Relaxed structures: W2Mo3Si3

The amount of Bi in W2Mo3Si3 was varied, by putting it in place of one Si atom (next to 4 Mo, 2 Si and 4 W) in cells of 32 and 16 atoms. In each cell the atoms and the lattice relaxed.

W2Mo3Si3 (Ibam), relaxed in r2SCAN:
{"group": "Ibam", "cell": {"a": 9.634, "b": 9.65, "c": 4.897}, "sites": [["Mo", "4b", 0, 0.5, 0.25], ["Mo", "8j", 0.078, 0.2233, 0], ["Si", "4a", 0, 0, 0.25], ["Si", "8j", 0.1659, 0.3317, 0.5], ["W", "8j", 0.2239, 0.0754, 0.5]]}

W2Mo3Si3 (Ibam), relaxed in PBEsol:
{"group": "Ibam", "cell": {"a": 9.603, "b": 9.62, "c": 4.878}, "sites": [["Mo", "4b", 0, 0.5, 0.25], ["Mo", "8j", 0.0776, 0.2237, 0.5], ["Si", "4a", 0, 0, 0.25], ["Si", "8j", 0.1661, 0.3315, 0], ["W", "8j", 0.2244, 0.0753, 0]]}

Bi substituting for Si (next to 4 Mo, 2 Si and 4 W) in W2Mo3Si3 (Ibam), 8.33% Bi, relaxed in r2SCAN:
32
Lattice="4.8677 4.8612 -2.4787 -4.8677 4.8612 2.4787 0.0046 0 9.9238" pbc="T T T"
Mo 0.789 2.265 -0.067
Si 1.603 6.506 -0.016
W 2.581 4.121 0.076
Mo 0.001 4.874 1.24
Bi 0.001 9.712 1.24
W -2.58 4.121 2.405
Mo -0.787 2.265 2.548
Si 1.613 3.226 2.502
W 2.683 5.584 2.503
Si -1.602 6.506 2.497
Mo 0.8 7.45 2.558
Mo 0.01 4.86 3.729
Mo 0.767 2.189 4.976
Si -1.606 3.227 4.979
W 2.678 4.124 4.95
W -2.579 5.621 5.037
Si 1.618 6.489 4.967
Mo -0.752 7.536 4.98
Si 4.86 4.862 6.069
Si 0.003 0.004 6.202
Mo 0.003 4.85 6.202
Si -4.854 4.862 6.336
Mo -0.762 2.189 7.429
Si 1.611 3.227 7.426
W 2.585 5.621 7.368
Si -1.613 6.489 7.438
Mo 0.758 7.536 7.425
W -2.673 4.124 7.454
Mo -0.004 4.86 8.676
Mo -0.794 7.45 9.847
Si -1.607 3.226 9.902
W -2.677 5.584 9.902

Bi substituting for Si (next to 4 Mo, 2 Si and 4 W) in W2Mo3Si3 (Ibam), 8.33% Bi, relaxed in PBEsol:
32
Lattice="4.849 4.8448 -2.4689 -4.849 4.8448 2.4689 0.0047 0 9.8845" pbc="T T T"
Mo 0.779 2.257 -0.07
Si 1.601 6.489 -0.014
W 2.568 4.112 0.077
Mo 0.001 4.859 1.236
Bi 0.001 9.68 1.236
W -2.567 4.112 2.394
Mo -0.778 2.257 2.541
Si 1.607 3.212 2.492
W 2.668 5.565 2.494
Si -1.6 6.489 2.485
Mo 0.789 7.424 2.548
Mo 0.008 4.844 3.714
W 2.663 4.11 4.931
Si 1.612 6.469 4.947
Mo 0.762 2.183 4.957
Si -1.602 3.212 4.959
W -2.566 5.597 5.017
Mo -0.747 7.509 4.961
Si 4.842 4.846 6.047
Si 0.003 0.004 6.178
Mo 0.003 4.832 6.178
Si -4.837 4.846 6.308
W 2.572 5.597 7.339
Mo -0.756 2.183 7.399
Si 1.608 3.212 7.396
W -2.658 4.11 7.425
Si -1.606 6.469 7.408
Mo 0.753 7.509 7.394
Mo -0.003 4.844 8.642
Mo -0.783 7.424 9.807
Si -1.601 3.212 9.864
W -2.662 5.565 9.862

Bi substituting for Si (next to 4 Mo, 2 Si and 4 W) in W2Mo3Si3 (Ibam), 16.7% Bi, relaxed in r2SCAN:
16
Lattice="0.0001 0 5.0362 4.9208 -4.8917 2.5182 4.9208 4.8917 2.5182" pbc="T T T"
Bi 0 0 1.259
Si 3.302 -1.644 2.515
Mo 4.116 2.598 2.455
W 2.317 0.753 2.584
Si 0 0 3.777
Mo 4.921 0.001 3.777
Si 6.54 -1.644 5.039
W 2.317 -0.752 4.971
W 7.525 0.753 4.97
Si 3.301 1.645 5.042
Mo 4.118 -2.599 5.101
Mo 5.725 2.598 5.1
Mo 4.921 -0.001 6.295
Mo 5.724 -2.599 7.489
Si 6.541 1.645 7.549
W 7.525 -0.752 7.62

Bi substituting for Si (next to 4 Mo, 2 Si and 4 W) in W2Mo3Si3 (Ibam), 16.7% Bi, relaxed in PBEsol:
16
Lattice="-0.0007 0 5.0149 4.9 -4.8752 2.5068 4.9 4.8752 2.5068" pbc="T T T"
Bi 0 0 1.254
Mo 4.106 2.59 2.444
Si 3.284 -1.644 2.502
W 2.31 0.746 2.571
Si -0.001 -0.001 3.761
Mo 4.9 -0.001 3.76
W 7.49 0.746 4.95
Si 6.515 -1.644 5.019
W 2.31 -0.746 4.952
Si 3.284 1.645 5.017
Mo 4.107 -2.591 5.08
Mo 5.694 2.59 5.077
Mo 4.899 0.001 6.268
Mo 5.691 -2.591 7.456
Si 6.515 1.645 7.519
W 7.489 -0.746 7.584
